Crystal record: CuScSeTe (P3m1)

This crystal was derived from AuGaSeTe (P3m1; itself made from CdTe by substitution) by replacing Au by Cu, then replacing Ga by In, then replacing In by Sc.

How was it computed?
Structure relaxed by PBEsol in the program Quantum ESPRESSO. Also run on that structure: the hybrid HSE06 (VASP). Relaxed separately: the machine-learned potential SevenNet-0+D3(BJ).

Computing times, on virtual CPUs of a shared server
Method | k-points | One run
PBEsol (Quantum ESPRESSO) | 8×8×4 | 1.8 min on 2 CPUs
MS2 (VASP) | 8×8×4 | not given
HSE06 (VASP) | 4×4×2 | not given
SevenNet-0+D3(BJ) | n/a | under 1 s on 1 CPU
One run is the wall time to compute the 4-atom cell from scratch, at fixed geometry with those k-points, plus any analysis of its bands, orbitals and charges, which differs between methods.

Spin-orbit coupling is left out of the properties listed below, though the crystal holds Te.

Where are the atoms?
data_CuScSeTe
_symmetry_space_group_name_H-M 'P3m1'
_symmetry_Int_Tables_number 156
_cell_length_a 4.157
_cell_length_b 4.157
_cell_length_c 6.912
_cell_angle_alpha 90
_cell_angle_beta 90
_cell_angle_gamma 120
loop_
_atom_site_label
_atom_site_fract_x
_atom_site_fract_y
_atom_site_fract_z
Sc1 0.3333 0.6667 0.4191
Se1 0.3333 0.6667 0.0628
Te1 0.6667 0.3333 0.6134
Cu1 0.6667 0.3333 0.1547

What does the calculation predict?
Property | Method and value
Band gap (eV) | PBEsol gives 0.71, HSE06 gives 1.60
Formation energy (eV/atom) | PBEsol gives −0.691, SevenNet-0+D3(BJ) gives −0.730
Volume per atom (Å³) | PBEsol gives 25.86, SevenNet-0+D3(BJ) gives 25.89
Bulk modulus (GPa) | SevenNet-0+D3(BJ) gives 30
Harmonic-mean hole mass (m_e) | PBEsol gives 0.30

In PBEsol the gap is direct; the valence edge is mainly Cu d and Se p.

What is known of its stability?
At 0 K, PBEsol in the program VASP finds no imaginary vibration at the zone centre, though SevenNet-0+D3(BJ) finds it unstable, with imaginary vibration in a supercell of 16 atoms (down to 28i cm⁻¹).